Relaxed structures from a DFT study of C on Hf's site in HfO2 (Pca21)

They can include metastable forms and reference structures, such as a clean host or a free molecule. Learned potentials proposed many of the starting structures, and made any amorphous part.

A periodic cell (CHf63O128, charge -3, atomic moments summing to 0.7 μB), relaxed in r2SCAN:
192
Lattice="0 10.0601 10.1175 0 10.0601 -10.1175 -10.4923 10.0601 0" pbc="T T T"
O -3.798 14.897 -8.867
O -6.427 15.269 -8.855
O -1.356 10.195 -8.83
O -9.019 19.867 -8.774
O -1.871 12.936 -8.283
O -7.125 17.912 -8.291
Hf -0.157 8.99 -7.675
Hf -2.743 11.193 -7.649
Hf -5.405 13.91 -7.589
Hf -8.041 16.273 -7.581
O -9.907 22.03 -7.327
O -1.386 10.265 -6.326
O -4.031 14.908 -6.338
O -6.656 15.262 -6.323
O -9.221 19.805 -6.267
O -0.707 7.897 -5.792
O -3.306 12.233 -5.761
O -5.941 12.915 -5.783
O -3.319 17.255 -5.791
O -5.941 17.94 -5.771
O -8.535 17.217 -5.741
O -0.7 13.05 -5.554
O -8.371 22.163 -5.42
Hf -10.26 21.357 -5.157
Hf -2.417 8.906 -5.074
Hf -5.047 11.24 -5.065
Hf -10.317 16.305 -5.081
Hf -5.071 16.258 -5.052
Hf -7.692 13.906 -5.047
Hf -2.465 13.933 -5.04
Hf -7.7 18.944 -5.047
O -1.209 5.25 -3.823
O -3.83 9.883 -3.813
O -6.459 10.239 -3.814
O -1.204 10.286 -3.829
O -9.073 14.912 -3.796
O -3.85 14.923 -3.786
O -6.463 15.279 -3.785
O -1.224 15.306 -3.79
O -9.091 19.923 -3.78
O -3.829 19.933 -3.807
O -6.452 20.32 -3.801
O -9.079 24.974 -3.767
O -1.917 7.911 -3.255
O -9.795 17.279 -3.26
O -4.556 17.282 -3.257
O -1.923 17.924 -3.295
O -4.562 12.235 -3.24
O -7.178 12.902 -3.25
O -1.976 12.968 -3.172
O -7.171 17.961 -3.225
O -9.827 22.288 -3.172
O -7.157 23.039 -3.142
Hf -0.142 3.897 -2.602
Hf -0.168 8.928 -2.567
Hf -8.069 21.323 -2.566
Hf -2.788 6.221 -2.528
Hf -5.426 8.9 -2.53
Hf -8.123 11.178 -2.526
Hf -2.798 11.245 -2.542
Hf -5.475 13.902 -2.492
Hf -0.196 13.925 -2.526
Hf -8.047 16.28 -2.514
Hf -2.81 16.284 -2.52
Hf -5.425 18.964 -2.523
O -1.558 20.141 -1.402
O -1.431 5.189 -1.292
O -4.031 9.876 -1.28
O -6.63 10.314 -1.272
O -1.417 10.265 -1.287
O -4.071 14.897 -1.255
O -9.313 14.978 -1.275
O -1.441 15.281 -1.262
O -9.297 19.952 -1.274
O -4.104 19.987 -1.28
O -6.692 20.331 -1.284
O -9.301 24.954 -1.253
O -6.697 15.295 -1.245
O -8.737 12.274 -0.788
O -0.467 2.906 -0.733
O -3.326 7.219 -0.729
O -5.954 7.906 -0.739
O -0.712 7.901 -0.738
O -3.352 12.239 -0.711
O -6.026 12.917 -0.685
O -0.715 12.931 -0.697
O -8.581 17.304 -0.724
O -3.355 17.271 -0.728
O -0.695 17.918 -0.712
O -5.958 17.965 -0.711
O -8.562 22.297 -0.696
O -3.253 22.305 -0.711
O -5.915 23.008 -0.692
O -8.545 27.267 -0.657
Hf -2.416 3.867 0.036
Hf -5.081 6.231 -0.003
Hf -7.752 8.944 -0.008
Hf -2.449 8.904 -0.018
Hf -5.097 11.239 -0.012
C -9.835 12.721 0.022
Hf -2.464 13.923 -0.001
Hf -10.326 16.305 0.025
Hf -5.087 16.268 0.004
Hf -7.703 18.977 -0.018
Hf -2.427 18.982 0.01
Hf -10.317 21.312 -0.014
Hf -5.075 21.31 -0.001
Hf -7.689 23.99 -0.006
Hf -10.313 26.33 0.033
Hf -7.804 13.937 0.087
O -1.188 5.222 1.232
O -3.829 9.877 1.25
O -6.438 10.228 1.246
O -1.214 10.26 1.239
O -3.899 19.909 1.239
O -9.08 19.954 1.241
O -6.466 20.337 1.247
O -3.835 14.907 1.264
O -9.057 15.045 1.341
O -1.202 15.248 1.261
O -6.458 15.269 1.284
O -9.059 24.947 1.277
O -4.517 7.198 1.797
O -1.914 7.889 1.785
O -4.581 12.234 1.825
O -1.937 12.913 1.816
O -9.776 17.325 1.814
O -4.553 17.256 1.822
O -1.883 17.884 1.79
O -7.16 17.974 1.802
O -9.795 22.293 1.812
O -4.506 22.302 1.798
O -7.149 22.98 1.805
O -9.785 27.312 1.839
O -7.283 12.906 1.863
Hf -2.761 6.194 2.522
Hf -5.419 8.872 2.519
Hf -0.181 8.909 2.517
Hf -2.813 11.234 2.524
Hf -5.443 13.916 2.545
Hf -0.173 13.919 2.532
Hf -2.789 16.272 2.528
Hf -5.412 18.965 2.508
Hf -8.037 21.302 2.51
Hf -0.104 3.753 2.553
Hf -8.076 11.149 2.583
Hf -8.018 16.309 2.578
O -1.383 5.215 3.762
O -4.033 9.871 3.783
O -6.632 10.229 3.784
O -1.417 10.252 3.763
O -9.242 14.857 3.836
O -4.044 14.892 3.795
O -6.639 15.295 3.808
O -1.425 15.273 3.783
O -9.272 19.935 3.754
O -4.01 19.932 3.77
O -6.645 20.317 3.774
O -9.298 24.956 3.799
O -0.697 7.884 4.317
O -3.316 12.228 4.345
O -0.713 12.927 4.337
O -3.324 17.267 4.34
O -5.951 17.951 4.323
O -8.566 22.304 4.3
O -5.918 12.94 4.358
O -8.58 17.267 4.365
Hf -10.318 21.292 5.027
Hf -2.436 8.875 5.061
Hf -5.068 11.231 5.057
Hf -7.674 13.922 5.119
Hf -2.452 13.923 5.06
Hf -10.322 16.252 5.075
Hf -5.064 16.276 5.058
Hf -7.685 18.961 5.053
O -9.089 19.966 6.243
O -1.201 10.268 6.273
O -3.817 14.921 6.322
O -6.436 15.291 6.329
O -9.779 22.32 6.793
O -4.544 12.25 6.861
O -1.902 12.942 6.893
O -9.796 17.27 6.884
O -4.541 17.279 6.868
O -7.166 17.951 6.855
Hf -2.776 11.221 7.584
Hf -5.398 13.933 7.606
Hf -8.064 16.291 7.619
Hf -0.175 8.931 7.653
O -9.102 19.738 8.716
O -4.038 14.93 8.857
O -6.657 15.293 8.855

A periodic cell (CHf63O128, charge -1, atomic moments summing to 0.7 μB), relaxed in r2SCAN:
192
Lattice="0 10.0601 10.1175 0 10.0601 -10.1175 -10.4923 10.0601 0" pbc="T T T"
O -3.809 14.908 -8.86
O -6.433 15.259 -8.859
O -1.345 10.196 -8.791
O -9.022 19.84 -8.767
O -1.906 12.958 -8.255
O -7.126 17.911 -8.292
Hf -0.172 8.948 -7.663
Hf -2.759 11.196 -7.629
Hf -5.417 13.907 -7.578
Hf -8.045 16.27 -7.586
O -1.399 10.274 -6.295
O -4.047 14.909 -6.329
O -6.668 15.269 -6.319
O -9.3 19.965 -6.314
O -8.651 22.359 -5.928
O -0.704 7.901 -5.782
O -3.331 12.231 -5.766
O -5.951 12.911 -5.773
O -0.711 12.924 -5.802
O -8.568 17.264 -5.769
O -3.341 17.273 -5.79
O -5.95 17.954 -5.767
Hf -2.433 8.879 -5.063
Hf -5.052 11.231 -5.06
Hf -2.466 13.909 -5.052
Hf -10.326 16.291 -5.075
Hf -5.079 16.263 -5.05
Hf -7.704 18.95 -5.062
Hf -10.332 21.294 -5.06
Hf -7.693 13.901 -5.042
O -1.195 5.232 -3.79
O -3.828 9.872 -3.804
O -6.459 10.243 -3.795
O -1.204 10.241 -3.785
O -9.081 14.898 -3.791
O -3.831 14.907 -3.797
O -6.46 15.273 -3.791
O -1.2 15.256 -3.793
O -9.074 19.946 -3.802
O -3.828 19.92 -3.799
O -6.45 20.31 -3.808
O -9.066 24.975 -3.78
O -1.913 12.902 -3.261
O -9.781 17.267 -3.257
O -1.899 17.9 -3.313
O -7.169 17.957 -3.251
O -9.775 22.313 -3.279
O -7.168 22.966 -3.279
O -1.919 7.876 -3.246
O -4.542 12.231 -3.244
O -7.178 12.905 -3.219
O -4.551 17.263 -3.248
Hf -0.121 3.882 -2.57
Hf -2.785 6.187 -2.503
Hf -5.417 8.883 -2.522
Hf -0.176 8.88 -2.533
Hf -8.082 11.146 -2.529
Hf -2.797 11.229 -2.53
Hf -5.44 13.902 -2.515
Hf -0.171 13.921 -2.523
Hf -8.032 16.274 -2.531
Hf -2.795 16.274 -2.521
Hf -5.417 18.953 -2.526
Hf -8.045 21.299 -2.53
O -1.552 20.145 -1.382
O -4.025 9.862 -1.27
O -1.419 10.239 -1.27
O -6.613 10.302 -1.259
O -9.26 14.925 -1.27
O -4.043 14.892 -1.261
O -6.646 15.317 -1.263
O -1.425 15.266 -1.267
O -9.302 19.937 -1.277
O -4.104 19.984 -1.274
O -6.689 20.307 -1.278
O -9.291 24.943 -1.258
O -1.409 5.114 -1.248
O -3.318 7.189 -0.713
O -5.952 7.891 -0.74
O -0.718 7.862 -0.737
O -3.339 12.234 -0.725
O -5.988 12.927 -0.712
O -0.717 12.904 -0.733
O -8.578 17.28 -0.73
O -3.338 17.276 -0.737
O -0.691 17.916 -0.703
O -5.956 17.96 -0.714
O -8.576 22.296 -0.726
O -3.243 22.299 -0.701
O -5.946 22.97 -0.742
O -8.537 27.252 -0.655
O -0.365 2.854 -0.563
O -8.648 12.175 -0.588
Hf -5.088 6.213 -0.007
Hf -7.748 8.92 -0.01
Hf -2.459 8.889 -0.004
Hf -5.079 11.238 -0.012
Hf -2.452 13.917 0.006
Hf -10.298 16.282 0.016
Hf -5.051 16.282 -0.004
Hf -7.7 18.959 -0.007
Hf -2.425 18.983 0.026
Hf -10.324 21.298 -0.004
Hf -5.081 21.3 0.004
Hf -7.695 23.981 0
Hf -10.312 26.32 0.029
Hf -2.455 3.845 0.082
C -9.73 12.646 0.105
Hf -7.674 13.995 0.054
O -1.215 10.251 1.246
O -9.079 19.947 1.243
O -3.897 19.913 1.249
O -6.469 20.327 1.25
O -1.189 5.246 1.284
O -3.836 9.874 1.255
O -6.446 10.244 1.257
O -3.828 14.9 1.267
O -9.06 14.993 1.316
O -1.198 15.24 1.267
O -6.445 15.288 1.27
O -9.063 24.937 1.278
O -9.782 12.376 1.445
O -4.532 7.202 1.799
O -1.922 7.897 1.802
O -4.548 12.237 1.813
O -7.171 12.912 1.801
O -1.918 12.903 1.815
O -9.78 17.312 1.793
O -4.545 17.256 1.818
O -1.892 17.875 1.8
O -7.164 17.97 1.806
O -9.79 22.292 1.807
O -4.513 22.311 1.786
O -7.151 22.97 1.802
O -9.791 27.297 1.833
Hf -2.802 6.229 2.54
Hf -5.427 8.873 2.527
Hf -0.178 8.91 2.519
Hf -8.033 11.17 2.479
Hf -2.808 11.233 2.53
Hf -5.428 13.911 2.541
Hf -0.168 13.911 2.544
Hf -2.793 16.258 2.537
Hf -5.41 18.956 2.513
Hf -8.042 21.295 2.52
Hf -0.195 3.929 2.585
Hf -8.039 16.314 2.57
O -1.431 5.228 3.8
O -4.05 9.884 3.788
O -6.686 10.247 3.77
O -1.415 10.257 3.776
O -4.056 14.889 3.812
O -9.314 14.957 3.827
O -6.682 15.271 3.797
O -1.426 15.269 3.802
O -9.281 19.943 3.759
O -4.015 19.925 3.779
O -6.644 20.314 3.782
O -9.295 24.966 3.805
O -0.706 7.894 4.308
O -3.323 12.238 4.348
O -5.973 12.905 4.338
O -3.325 17.256 4.347
O -5.946 17.939 4.325
O -8.573 22.302 4.319
O -0.704 12.925 4.362
O -8.582 17.293 4.355
Hf -10.316 21.287 5.048
Hf -2.436 8.886 5.066
Hf -5.069 11.24 5.066
Hf -7.719 13.915 5.051
Hf -2.443 13.911 5.084
Hf -10.331 16.31 5.116
Hf -5.069 16.267 5.072
Hf -7.677 18.959 5.053
O -9.074 19.963 6.248
O -1.199 10.257 6.29
O -3.814 14.904 6.335
O -6.445 15.271 6.317
O -4.534 12.244 6.856
O -1.876 12.925 6.926
O -9.784 17.273 6.902
O -4.529 17.257 6.88
O -7.152 17.942 6.851
O -9.764 22.295 6.876
Hf -2.775 11.209 7.592
Hf -5.415 13.919 7.583
Hf -8.047 16.282 7.613
Hf -0.174 8.934 7.675
O -9.09 19.735 8.719
O -6.661 15.266 8.846
O -4.052 14.903 8.858

A periodic cell (CHf63O128, charge +1, atomic moments summing to 0.9 μB), relaxed in r2SCAN:
192
Lattice="0 10.0601 10.1175 0 10.0601 -10.1175 -10.4923 10.0601 0" pbc="T T T"
O -6.448 15.272 -8.855
O -1.312 10.141 -8.803
O -3.838 14.914 -8.847
O -9.027 19.862 -8.752
O -1.92 12.94 -8.262
O -7.141 17.93 -8.286
Hf -0.083 8.888 -7.602
Hf -2.823 11.252 -7.567
Hf -5.435 13.923 -7.568
Hf -8.033 16.26 -7.59
O -1.403 10.27 -6.331
O -4.05 14.913 -6.321
O -6.669 15.273 -6.314
O -9.277 19.969 -6.295
O -8.655 22.373 -5.944
O -0.688 7.906 -5.774
O -3.349 12.237 -5.766
O -5.958 12.917 -5.763
O -0.727 12.92 -5.809
O -8.572 17.275 -5.777
O -3.339 17.275 -5.782
O -5.949 17.959 -5.763
Hf -2.435 8.893 -5.064
Hf -10.317 16.286 -5.075
Hf -10.329 21.303 -5.055
Hf -5.077 11.231 -5.047
Hf -7.695 13.899 -5.041
Hf -2.471 13.916 -5.044
Hf -5.081 16.271 -5.046
Hf -7.695 18.948 -5.048
O -1.188 5.235 -3.791
O -3.834 9.874 -3.8
O -1.206 10.246 -3.799
O -6.473 10.25 -3.791
O -9.085 14.901 -3.793
O -3.837 14.902 -3.793
O -6.462 15.272 -3.788
O -1.206 15.258 -3.799
O -9.074 19.946 -3.795
O -3.824 19.927 -3.794
O -6.447 20.309 -3.804
O -9.064 24.982 -3.783
O -1.916 7.877 -3.254
O -1.916 12.904 -3.263
O -1.895 17.911 -3.296
O -9.77 22.316 -3.289
O -7.163 22.965 -3.28
O -4.545 12.231 -3.241
O -7.182 12.912 -3.201
O -9.775 17.261 -3.246
O -4.544 17.261 -3.242
O -7.164 17.953 -3.246
Hf -0.111 3.89 -2.6
Hf -8.061 11.133 -2.566
Hf -2.781 6.192 -2.5
Hf -5.416 8.883 -2.52
Hf -0.175 8.883 -2.534
Hf -2.796 11.23 -2.525
Hf -5.426 13.91 -2.527
Hf -0.168 13.918 -2.522
Hf -8.034 16.279 -2.533
Hf -2.782 16.264 -2.539
Hf -5.414 18.954 -2.527
Hf -8.041 21.297 -2.523
O -4.024 9.861 -1.266
O -1.415 10.233 -1.272
O -6.619 10.323 -1.255
O -9.24 14.87 -1.255
O -4.034 14.889 -1.26
O -6.612 15.341 -1.264
O -1.416 15.269 -1.269
O -9.296 19.926 -1.269
O -4.088 19.967 -1.268
O -1.533 20.18 -1.349
O -6.681 20.308 -1.272
O -9.283 24.946 -1.264
O -1.391 5.067 -1.248
O -3.316 7.182 -0.707
O -0.72 7.841 -0.746
O -5.954 7.906 -0.732
O -3.349 12.24 -0.726
O -6.014 12.929 -0.706
O -0.718 12.906 -0.731
O -8.569 17.251 -0.717
O -3.326 17.266 -0.748
O -0.699 17.924 -0.703
O -5.945 17.966 -0.708
O -8.579 22.294 -0.727
O -3.25 22.302 -0.702
O -5.944 22.972 -0.737
O -8.545 27.274 -0.663
O -0.423 2.772 -0.525
O -8.75 12.268 -0.51
Hf -5.099 6.221 -0.009
Hf -7.74 8.927 -0.013
Hf -2.455 8.888 -0.001
Hf -5.068 11.231 -0.007
Hf -2.453 13.921 0.007
Hf -10.3 16.264 0.009
Hf -5.032 16.293 -0.007
Hf -7.695 18.952 -0.001
Hf -2.457 18.958 -0.039
Hf -10.321 21.297 0.001
Hf -5.08 21.3 0.004
Hf -7.699 23.977 0
Hf -10.309 26.315 0.006
Hf -2.512 3.867 0.082
C -9.888 12.434 0.119
Hf -7.578 14.056 0.054
O -1.212 10.248 1.25
O -9.075 19.939 1.248
O -1.214 5.241 1.278
O -3.835 9.879 1.254
O -6.444 10.248 1.262
O -9.076 14.912 1.294
O -3.827 14.914 1.274
O -6.441 15.301 1.271
O -1.213 15.285 1.271
O -3.846 19.946 1.259
O -6.454 20.317 1.252
O -9.075 24.938 1.269
O -9.861 12.337 1.414
O -4.54 7.208 1.801
O -1.922 7.9 1.806
O -4.547 12.24 1.813
O -7.177 12.92 1.798
O -1.916 12.918 1.814
O -9.788 17.278 1.791
O -4.518 17.282 1.801
O -7.163 17.958 1.817
O -1.886 17.983 1.818
O -9.791 22.291 1.812
O -4.533 22.321 1.798
O -7.158 22.976 1.807
O -9.789 27.283 1.836
Hf -2.816 6.244 2.545
Hf -5.421 8.877 2.532
Hf -0.174 8.903 2.521
Hf -7.99 11.175 2.508
Hf -2.8 11.237 2.53
Hf -0.169 13.92 2.538
Hf -2.794 16.275 2.544
Hf -5.411 18.958 2.52
Hf -8.046 21.297 2.525
Hf -0.225 3.963 2.607
Hf -5.415 13.908 2.559
Hf -8.055 16.302 2.568
O -1.436 5.226 3.795
O -4.043 9.888 3.79
O -6.672 10.254 3.782
O -1.41 10.26 3.782
O -4.043 14.915 3.804
O -9.325 14.965 3.823
O -6.684 15.27 3.794
O -1.422 15.282 3.802
O -9.283 19.94 3.762
O -4.037 19.941 3.791
O -6.652 20.314 3.786
O -9.287 24.966 3.802
O -0.706 7.894 4.311
O -3.323 12.248 4.344
O -5.967 12.907 4.339
O -8.58 17.288 4.345
O -3.323 17.274 4.341
O -5.942 17.944 4.328
O -8.572 22.294 4.334
O -0.698 12.934 4.364
Hf -7.682 18.952 5.044
Hf -10.321 21.287 5.045
Hf -2.433 8.89 5.072
Hf -5.058 11.241 5.073
Hf -7.716 13.921 5.057
Hf -2.44 13.916 5.081
Hf -10.326 16.322 5.127
Hf -5.07 16.276 5.081
O -9.077 19.953 6.25
O -1.196 10.259 6.307
O -3.808 14.91 6.337
O -6.443 15.274 6.319
O -4.523 12.246 6.862
O -1.863 12.926 6.921
O -9.779 17.284 6.904
O -4.523 17.258 6.888
O -7.148 17.948 6.852
O -9.759 22.289 6.888
Hf -2.774 11.221 7.588
Hf -5.416 13.919 7.584
Hf -8.04 16.284 7.612
Hf -0.158 8.942 7.679
O -9.096 19.797 8.743
O -6.658 15.272 8.849
O -4.049 14.903 8.866

A periodic cell (CHf63O128, charge +3, atomic moments summing to 0.9 μB), relaxed in r2SCAN:
192
Lattice="0 10.0601 10.1175 0 10.0601 -10.1175 -10.4923 10.0601 0" pbc="T T T"
O -10.484 19.995 -9.169
O -3.843 14.923 -8.854
O -6.465 15.288 -8.864
O -9.175 19.762 -8.834
O -1.89 12.914 -8.304
O -7.205 17.976 -8.348
Hf -5.462 13.952 -7.573
Hf -8.035 16.241 -7.635
Hf -2.871 11.376 -7.455
Hf -0.056 8.629 -7.352
O -1.41 10.199 -6.526
O -9.268 20.04 -6.372
O -4.064 14.922 -6.327
O -6.694 15.298 -6.315
O -0.764 12.894 -5.855
O -8.714 17.398 -5.924
O -8.637 22.408 -5.934
O -5.978 12.932 -5.779
O -3.357 17.285 -5.786
O -5.994 17.951 -5.818
O -3.386 12.266 -5.703
O -0.763 7.86 -5.646
Hf -2.505 8.914 -5.08
Hf -5.099 16.283 -5.052
Hf -7.691 18.961 -5.067
Hf -10.332 21.325 -5.081
Hf -5.141 11.253 -5.029
Hf -7.704 13.894 -5.05
Hf -2.472 13.959 -5.036
Hf -10.315 16.212 -5.044
O -1.238 10.262 -3.893
O -1.199 5.226 -3.783
O -3.862 9.882 -3.808
O -6.497 10.246 -3.805
O -9.094 14.902 -3.799
O -3.852 14.902 -3.804
O -6.474 15.269 -3.795
O -1.21 15.257 -3.813
O -9.094 19.942 -3.842
O -3.824 19.925 -3.789
O -6.456 20.309 -3.819
O -9.07 24.988 -3.798
O -1.922 12.912 -3.273
O -9.775 17.257 -3.259
O -4.548 17.267 -3.262
O -7.17 17.941 -3.305
O -1.885 17.904 -3.302
O -9.776 22.312 -3.324
O -7.159 22.964 -3.281
O -1.956 7.908 -3.246
O -4.571 12.222 -3.222
O -7.183 12.905 -3.221
Hf -0.119 3.873 -2.591
Hf -5.391 8.893 -2.57
Hf -0.195 8.889 -2.573
Hf -8.067 11.135 -2.572
Hf -2.787 16.255 -2.571
Hf -2.777 6.201 -2.503
Hf -2.807 11.244 -2.537
Hf -5.438 13.911 -2.532
Hf -0.171 13.903 -2.535
Hf -8.033 16.291 -2.531
Hf -5.418 18.962 -2.535
Hf -8.04 21.282 -2.538
O -1.385 5.063 -1.251
O -4.014 9.85 -1.28
O -1.41 10.242 -1.316
O -6.579 10.31 -1.292
O -9.234 14.869 -1.26
O -4.034 14.886 -1.269
O -6.613 15.339 -1.275
O -1.414 15.269 -1.286
O -9.3 19.915 -1.301
O -1.549 20.139 -1.287
O -6.683 20.307 -1.28
O -9.27 24.915 -1.289
O -4.099 19.939 -1.248
O -0.731 7.845 -0.775
O -5.936 7.884 -0.78
O -3.327 17.255 -0.79
O -8.583 22.284 -0.752
O -3.323 7.175 -0.707
O -3.357 12.236 -0.731
O -6.031 12.931 -0.704
O -0.722 12.901 -0.744
O -8.567 17.253 -0.722
O -5.956 17.944 -0.75
O -0.686 17.895 -0.701
O -3.24 22.318 -0.725
O -5.927 22.96 -0.738
O -8.539 27.241 -0.683
O -0.397 2.771 -0.508
O -8.728 12.248 -0.498
Hf -7.628 8.851 -0.128
Hf -5.082 6.191 -0.019
Hf -2.457 8.894 -0.027
Hf -5.068 11.235 -0.023
Hf -2.453 13.917 -0.001
Hf -7.582 14.077 0.042
Hf -10.308 16.28 -0.006
Hf -5.046 16.283 -0.032
Hf -2.477 18.855 -0.03
Hf -7.678 18.952 -0.009
Hf -10.317 21.285 -0.02
Hf -5.027 21.312 0.013
Hf -7.691 23.951 -0.023
Hf -10.303 26.251 -0.025
Hf -2.509 3.876 0.069
C -9.861 12.429 0.127
O -3.872 9.878 1.24
O -1.223 10.247 1.225
O -6.541 10.27 1.236
O -9.049 19.949 1.232
O -9.072 24.902 1.248
O -1.223 5.25 1.271
O -9.084 14.918 1.287
O -3.826 14.936 1.264
O -6.432 15.317 1.262
O -1.216 15.271 1.256
O -3.571 20.082 1.255
O -6.357 20.279 1.25
O -9.821 12.325 1.431
O -4.457 17.36 1.712
O -4.575 7.215 1.796
O -1.938 7.909 1.789
O -4.566 12.244 1.799
O -1.928 12.916 1.811
O -7.177 12.972 1.824
O -9.792 17.289 1.778
O -7.148 17.954 1.817
O -1.835 18.019 1.828
O -9.804 22.28 1.803
O -4.547 22.361 1.813
O -7.163 22.966 1.791
O -9.802 27.2 1.786
Hf -2.831 6.266 2.539
Hf -5.441 8.895 2.509
Hf -0.186 8.908 2.509
Hf -2.815 11.231 2.52
Hf -0.173 13.903 2.528
Hf -2.778 16.289 2.519
Hf -8.052 21.301 2.525
Hf -0.227 3.988 2.588
Hf -7.94 11.292 2.567
Hf -5.388 13.93 2.558
Hf -8.063 16.309 2.559
Hf -5.407 18.937 2.556
O -1.444 5.232 3.782
O -4.06 9.887 3.783
O -6.664 10.287 3.777
O -1.423 10.27 3.782
O -4.029 14.936 3.791
O -9.331 14.968 3.817
O -6.674 15.288 3.786
O -1.414 15.3 3.8
O -9.303 19.938 3.757
O -4.084 19.987 3.803
O -6.682 20.315 3.786
O -9.271 24.973 3.79
O -0.721 7.896 4.295
O -3.327 12.257 4.325
O -5.963 12.916 4.328
O -8.59 17.286 4.337
O -3.358 17.31 4.284
O -5.957 17.944 4.32
O -8.589 22.293 4.326
O -0.694 12.948 4.366
Hf -7.711 18.954 5.038
Hf -10.333 21.286 5.044
Hf -2.44 8.892 5.071
Hf -5.045 11.254 5.079
Hf -2.442 13.912 5.078
Hf -7.697 13.955 5.069
Hf -10.331 16.336 5.118
Hf -5.067 16.27 5.073
O -1.198 10.256 6.329
O -3.809 14.912 6.327
O -6.44 15.274 6.312
O -9.091 19.953 6.251
O -7.146 17.946 6.849
O -4.511 12.239 6.861
O -1.862 12.911 6.92
O -9.777 17.287 6.901
O -4.515 17.259 6.859
O -9.757 22.282 6.899
Hf -2.762 11.199 7.611
Hf -5.407 13.905 7.58
Hf -8.032 16.267 7.59
Hf -0.161 8.941 7.68
O -9.057 19.765 8.743
O -6.646 15.263 8.841
O -4.04 14.899 8.856

A periodic cell (CHf31O64, charge +2), relaxed in r2SCAN:
96
Lattice="10.4923 0 0 5.2462 -10.0601 0 5.2462 0 -10.1175" pbc="T T T"
Hf 15.969 -9.044 -10.111
Hf 10.609 -3.876 -10.111
Hf 18.415 -6.237 -10.022
Hf 13.223 -5.974 -9.965
C 10.113 -8.37 -9.302
O 19.991 -9.481 -8.97
O 14.564 -9.905 -8.871
O 9.247 -4.829 -8.855
O 12.004 -0.126 -8.885
O 17.106 -5.219 -8.838
O 14.498 -4.78 -8.832
O 6.763 -0.284 -8.753
O 11.853 -5.151 -8.745
O 11.034 -7.91 -8.458
O 16.39 -7.847 -8.35
O 11.247 -2.783 -8.391
O 13.737 -7.167 -8.292
O 5.94 -2.867 -8.3
O 8.621 -2.212 -8.313
O 13.863 -2.01 -8.32
O 8.48 -7.091 -8.145
Hf 12.973 -8.949 -7.599
Hf 7.67 -3.822 -7.584
Hf 10.306 -1.195 -7.573
Hf 5.174 -1.125 -7.63
Hf 18.104 -8.808 -7.515
Hf 15.52 -6.201 -7.537
Hf 10.271 -6.05 -7.481
Hf 12.953 -3.72 -7.537
O 9.077 -9.838 -6.422
O 11.663 -0.136 -6.361
O 14.298 -9.86 -6.334
O 6.417 -5.204 -6.312
O 11.667 -5.118 -6.261
O 9.062 -4.8 -6.314
O 14.273 -4.83 -6.312
O 6.446 -0.143 -6.295
O 12.353 -7.818 -5.888
O 9.78 -7.174 -5.798
O 7.154 -2.838 -5.788
O 12.379 -2.778 -5.808
O 4.552 -2.157 -5.841
O 9.79 -2.15 -5.79
O 7.114 -7.872 -5.743
O 15.012 -7.192 -5.75
Hf 10.671 -8.846 -5.064
Hf 8.038 -6.207 -5.058
Hf 5.401 -3.823 -5.077
Hf 13.31 -1.135 -5.121
Hf 15.882 -8.899 -5.023
Hf 13.261 -6.2 -5.044
Hf 10.662 -3.767 -4.971
Hf 8.048 -1.182 -5.029
O 9.282 -9.896 -3.853
O 11.905 -0.196 -3.88
O 14.537 -9.883 -3.806
O 6.661 -5.248 -3.774
O 11.923 -5.207 -3.752
O 9.287 -4.853 -3.807
O 14.548 -4.842 -3.797
O 6.659 -0.192 -3.792
O 11.228 -7.868 -3.293
O 8.636 -7.252 -3.347
O 5.983 -2.894 -3.264
O 3.342 -2.214 -3.333
O 8.617 -2.234 -3.295
O 6.004 -7.918 -3.15
O 13.879 -7.244 -3.233
O 11.225 -2.86 -3.174
Hf 7.766 -9.006 -2.617
Hf 5.121 -6.183 -2.632
Hf 10.319 -6.187 -2.614
Hf 7.727 -3.854 -2.555
Hf 5.068 -1.219 -2.573
Hf 12.962 -8.932 -2.533
Hf 12.969 -3.851 -2.486
Hf 10.369 -1.092 -2.427
O 14.174 -10.056 -1.374
O 1.415 -0.263 -1.355
O 9.18 -9.941 -1.308
O 3.812 -5.126 -1.254
O 9.073 -4.886 -1.264
O 6.432 -0.297 -1.262
O 6.397 -5.348 -1.185
O 11.632 -5.302 -1.225
O 8.07 -7.756 -0.838
O 9.514 -7.392 -0.771
O 4.487 -2.303 -0.832
O 12.314 -7.886 -0.744
O 1.956 -2.95 -0.669
O 7.176 -2.954 -0.731
O 9.81 -2.192 -0.697
O 4.567 -7.658 -0.19
Hf 8.017 -1.247 -0.08
Hf 10.678 -3.857 -0.006
Hf 2.757 -1.15 -0.029
